Relaxed structures: AlInAs2

One point defect at a time was put into strained AlInAs2: As vacancy; Al interstitial. The perfect cell has 32 atoms. Its lattice was held, and the atoms relaxed.

AlInAs2 (P-4m2), under +2.4% of biaxial strain in the (001) plane (on the ordered crystal's own axes), relaxed in PBEsol (VASP):
{"group": "P-4m2", "cell": {"a": 4.258, "c": 5.715}, "sites": [["Al", "1d", 0, 0, 0.5], ["As", "2g", 0, 0.5, 0.2716], ["In", "1b", 0.5, 0.5, 0]]}

A neutral As vacancy in AlInAs2 (P-4m2), under +2.4% of biaxial strain in the (001) plane (on the ordered crystal's own axes), 32-atom cell, relaxed in PBEsol (VASP):
{"group": "Fmm2", "cell": {"a": 17.031, "b": 17.031, "c": 11.431}, "sites": [["Al", "8c", 0, 0.1236, 0.8727], ["Al", "8c", 0, 0.1412, 0.3705], ["Al", "16e", 0.2472, 0.122, 0.8776], ["As", "4a", 0, 0, 0.9901], ["As", "8b", 0.25, 0.25, 0.4889], ["As", "8c", 0, 0.2441, 0.9979], ["As", "8d", 0.2438, 0, 0.4968], ["As", "16e", 0.1236, 0.1192, 0.7564], ["As", "16e", 0.1255, 0.1235, 0.2655], ["In", "8d", 0.0977, 0, 0.5987], ["In", "8d", 0.126, 0, 0.1244], ["In", "16e", 0.127, 0.2481, 0.6307]]}

A neutral Al interstitial in AlInAs2 (P-4m2), under +2.4% of biaxial strain in the (001) plane (on the ordered crystal's own axes), 32-atom cell, relaxed in PBEsol (VASP):
{"group": "I-42m", "cell": {"a": 12.043, "c": 11.431}, "sites": [["Al", "2a", 0, 0, 0], ["Al", "4d", 0, 0.5, 0.25], ["Al", "4e", 0, 0, 0.2446], ["Al", "8i", 0.2429, 0.2429, 0.7511], ["As", "8i", 0.1211, 0.1211, 0.6369], ["As", "8i", 0.1314, 0.1314, 0.1375], ["As", "16j", 0.1234, 0.3733, 0.3634], ["In", "8f", 0, 0.2579, 0], ["In", "8g", 0, 0.2477, 0.5]]}
